Crystal record: LaScOs (P4/nmm)

This crystal was modelled from LaScRu (P4/nmm) by replacing Ru by Os.

Structure relaxed by r2SCAN in our DFT code. Relaxed separately: the hybrid HSE06 (our DFT code).

Computing times, on virtual CPUs of a shared AMD EPYC server
Method | k-points | One run
r2SCAN (our DFT code) | 8×8×6 | 51 s on 1 CPU
rSCAN (VASP) | 8×8×6 | not given
MS-B86bl (VASP) | 8×8×6 | not given
HSE06 (our DFT code) | 7×7×5 | 59 s on 4 CPUs
HSE12 (our DFT code) | 7×7×5 | 59 s on 4 CPUs
One run is the wall time to compute the 6-atom cell from scratch, at fixed geometry with those k-points, plus any analysis of its bands, orbitals and charges, which differs between methods.

The plasma energy is the unscreened one, from the bands' slopes on the Fermi surface, which was sampled on a fine grid of its own, and not on the k-mesh. It is not the plasmon's energy, which is shifted by transitions between bands. Among metals that have been measured, Drude fits to optical data mostly come within 10% of such values for simple and noble metals. They are up to about 40% lower for transition metals and their compounds, and lower still for strongly correlated ones. The mean over directions is a root mean square. Spin-orbit coupling can matter with Os: in tests on metals with 5d elements, it lowered the plasma energy by 5% typically and 17% at most. The resistivity is only the part that phonons cause in a perfect, ordered crystal, by the Boltzmann equation with harmonic phonons and no thermal expansion. In tests, half of 74 compounds measured 1.1 to 2 times r2SCAN's value, or 1.2 to 2.1 times PBEsol's, in part from their defects. A quarter measured more, carbides often several times as much, and a few about a third less than was computed. Spin-orbit coupling is left out, and can matter with Os: in tests with Ta, W, Re, Ir and Pt, leaving it out put the resistivity 4 to 36% low. The mean over directions is the inverse of the mean conductivity, and is near a polycrystal's value. HSE06 tends to make a metal's bands too wide and its moments too large, so a GGA is often nearer to measurement.

The crystal is tetragonal (P4/nmm). Its primitive cell in POSCAR format:
LaScOs
1.0
4.5856 0 0
0 4.5856 0
0 0 6.6711
Sc Os La
2 2 2
Direct
0 0 0
0.5 0.5 0
0.5 0 0.7687
0 0.5 0.2313
0.5 0 0.3802
0 0.5 0.6198

Formation energy (eV/atom): r2SCAN gives −0.293, HSE06 gives −0.243
Volume per atom (Å³): r2SCAN gives 23.38, HSE06 gives 23.28
Resistivity from phonons at 300 K (mean over directions), in μΩ cm: r2SCAN gives 45.6
Drude plasma energy (mean over directions), in eV: r2SCAN gives 3.07

It has no band gap in r2SCAN. It has none in HSE06 or HSE12 either. WC in the program GPAW has no result, as it didn't converge within the allowed steps. Local-orbital optB88-vdW in the program CP2K has no result, as it relaxes the crystal to another structure.

At 0 K, r2SCAN finds no imaginary vibration in a supercell of 108 atoms.